Relaxed structures: Nb8V2Mo

Films of Nb8V2Mo with (100) faces were cut to different thicknesses. Each has the bulk's composition, and bare surfaces. Indices refer to the conventional cell of the ordered crystal (C2/m). The in-plane lattice was held at the bulk's, and all atoms relaxed.

The (100) surface of Nb8V2Mo (C2/m), 7.5 Å film, relaxed in r2SCAN:
11
Lattice="4.5652 0 0 0 5.3696 0 0 0 19.9082" pbc="T T F"
V 0 3.503 6.896
Nb 2.283 4.963 7.237
Nb 0 0.951 7.841
Nb 2.283 2.463 8.46
Nb 0 3.954 9.3
Mo 2.283 0.026 9.954
Nb 0 1.467 10.608
Nb 2.283 2.958 11.448
Nb 0 4.47 12.067
Nb 2.283 0.458 12.671
V 0 1.918 13.012

The (100) surface of Nb8V2Mo (C2/m), 7.5 Å film, relaxed in PBEsol:
11
Lattice="4.5326 0 0 0 5.3107 0 0 0 19.9082" pbc="T T F"
V 0 3.466 6.911
Nb 2.266 4.9 7.256
Nb 0 0.954 7.867
Nb 2.266 2.444 8.479
Nb 0 3.909 9.307
Mo 2.266 0.025 9.954
Nb 0 1.452 10.602
Nb 2.266 2.918 11.429
Nb 0 4.408 12.042
Nb 2.266 0.462 12.652
V 0 1.896 12.997

The (100) surface of Nb8V2Mo (C2/m), 22.6 Å film, relaxed in r2SCAN:
33
Lattice="4.5652 0 0 0 5.3696 0 0 0 34.9874" pbc="T T F"
V 0 3.498 6.84
Nb 2.283 4.959 7.191
Nb 0 0.948 7.789
Nb 2.283 2.444 8.439
Nb 0 3.939 9.235
Mo 2.283 0.024 9.899
Nb 0 1.44 10.61
Nb 2.283 2.975 11.333
Nb 0 4.379 12.028
Nb 2.283 0.538 12.669
V 0 2.033 13.359
V 2.283 3.397 13.992
Nb 0 4.891 14.714
Nb 2.283 1.058 15.34
Nb 0 2.451 16.071
Nb 2.283 3.995 16.786
Mo 0 0.051 17.494
Nb 2.283 1.477 18.202
Nb 0 3.021 18.916
Nb 2.283 4.414 19.647
Nb 0 0.582 20.274
V 2.283 2.075 20.995
V 0 3.439 21.629
Nb 2.283 4.934 22.319
Nb 0 1.093 22.959
Nb 2.283 2.497 23.655
Nb 0 4.032 24.377
Mo 2.283 0.079 25.088
Nb 0 1.533 25.753
Nb 2.283 3.028 26.548
Nb 0 4.524 27.198
Nb 2.283 0.513 27.797
V 0 1.974 28.148

The (100) surface of Nb8V2Mo (C2/m), 22.6 Å film, relaxed in PBEsol:
33
Lattice="4.5326 0 0 0 5.3107 0 0 0 34.9874" pbc="T T F"
V 0 3.466 6.915
Nb 2.266 4.905 7.275
Nb 0 0.957 7.882
Nb 2.266 2.436 8.522
Nb 0 3.9 9.306
Mo 2.266 0.025 9.962
Nb 0 1.436 10.668
Nb 2.266 2.94 11.386
Nb 0 4.341 12.072
Nb 2.266 0.533 12.718
V 0 1.998 13.393
V 2.266 3.362 14.03
Nb 0 4.835 14.737
Nb 2.266 1.038 15.37
Nb 0 2.431 16.086
Nb 2.266 3.946 16.795
Mo 0 0.051 17.494
Nb 2.266 1.466 18.193
Nb 0 2.981 18.901
Nb 2.266 4.374 19.618
Nb 0 0.577 20.25
V 2.266 2.05 20.957
V 0 3.414 21.594
Nb 2.266 4.879 22.269
Nb 0 1.071 22.916
Nb 2.266 2.473 23.602
Nb 0 3.976 24.32
Mo 2.266 0.076 25.026
Nb 0 1.512 25.681
Nb 2.266 2.977 26.466
Nb 0 4.456 27.105
Nb 2.266 0.507 27.713
V 0 1.946 28.072
